Relaxed structures: Ta5Mn

Biaxial strain was applied to Ta5Mn in the (001) plane. Positive strain is tensile. The atoms and the rest of the lattice relaxed, so that the only stress is the imposed one.

Ta5Mn (Cmmm), -1.5% biaxial strain in the (001) plane, relaxed in r2SCAN (VASP):
{"group": "Cmmm", "cell": {"a": 4.55, "b": 13.405, "c": 3.265}, "sites": [["Mn", "2c", 0, 0.5, 0.5], ["Ta", "2a", 0, 0, 0], ["Ta", "4i", 0, 0.3453, 0], ["Ta", "4j", 0, 0.1693, 0.5]]}

Ta5Mn (Cmmm), -1.5% biaxial strain in the (001) plane, relaxed in PBEsol (VASP):
{"group": "Cmmm", "cell": {"a": 4.527, "b": 13.249, "c": 3.246}, "sites": [["Mn", "2c", 0, 0.5, 0.5], ["Ta", "2a", 0, 0, 0], ["Ta", "4i", 0, 0.3441, 0], ["Ta", "4j", 0, 0.1683, 0.5]]}

Ta5Mn (Cmmm), -3% biaxial strain in the (001) plane, relaxed in r2SCAN (VASP):
{"group": "Cmmm", "cell": {"a": 4.481, "b": 13.201, "c": 3.32}, "sites": [["Mn", "2c", 0, 0.5, 0.5], ["Ta", "2a", 0, 0, 0], ["Ta", "4i", 0, 0.3447, 0], ["Ta", "4j", 0, 0.1691, 0.5]]}

Ta5Mn (Cmmm), -3% biaxial strain in the (001) plane, relaxed in PBEsol (VASP):
{"group": "Cmmm", "cell": {"a": 4.458, "b": 13.048, "c": 3.3}, "sites": [["Mn", "2c", 0, 0.5, 0.5], ["Ta", "2a", 0, 0, 0], ["Ta", "4i", 0, 0.3436, 0], ["Ta", "4j", 0, 0.1681, 0.5]]}

Ta5Mn (Cmmm), -4.5% biaxial strain in the (001) plane, relaxed in r2SCAN (VASP):
{"group": "Cmmm", "cell": {"a": 4.412, "b": 12.997, "c": 3.379}, "sites": [["Mn", "2c", 0, 0.5, 0.5], ["Ta", "2a", 0, 0, 0], ["Ta", "4i", 0, 0.3443, 0], ["Ta", "4j", 0, 0.1687, 0.5]]}

Ta5Mn (Cmmm), -4.5% biaxial strain in the (001) plane, relaxed in PBEsol (VASP):
{"group": "Cmmm", "cell": {"a": 4.389, "b": 12.846, "c": 3.36}, "sites": [["Mn", "2c", 0, 0.5, 0.5], ["Ta", "2a", 0, 0, 0], ["Ta", "4i", 0, 0.3432, 0], ["Ta", "4j", 0, 0.1677, 0.5]]}

Ta5Mn (Cmmm), -4.5% biaxial strain in the (001) plane, other dimensions held, relaxed in r2SCAN (VASP):
{"group": "Cmmm", "cell": {"a": 4.412, "b": 12.997, "c": 3.213}, "sites": [["Mn", "2c", 0, 0.5, 0.5], ["Ta", "2a", 0, 0, 0], ["Ta", "4i", 0, 0.3442, 0], ["Ta", "4j", 0, 0.1686, 0.5]]}

Ta5Mn (Cmmm), -4.5% biaxial strain in the (001) plane, other dimensions held, relaxed in PBEsol (VASP):
{"group": "Cmmm", "cell": {"a": 4.389, "b": 12.846, "c": 3.193}, "sites": [["Mn", "2c", 0, 0.5, 0.5], ["Ta", "2a", 0, 0, 0], ["Ta", "4i", 0, 0.3432, 0], ["Ta", "4j", 0, 0.1677, 0.5]]}
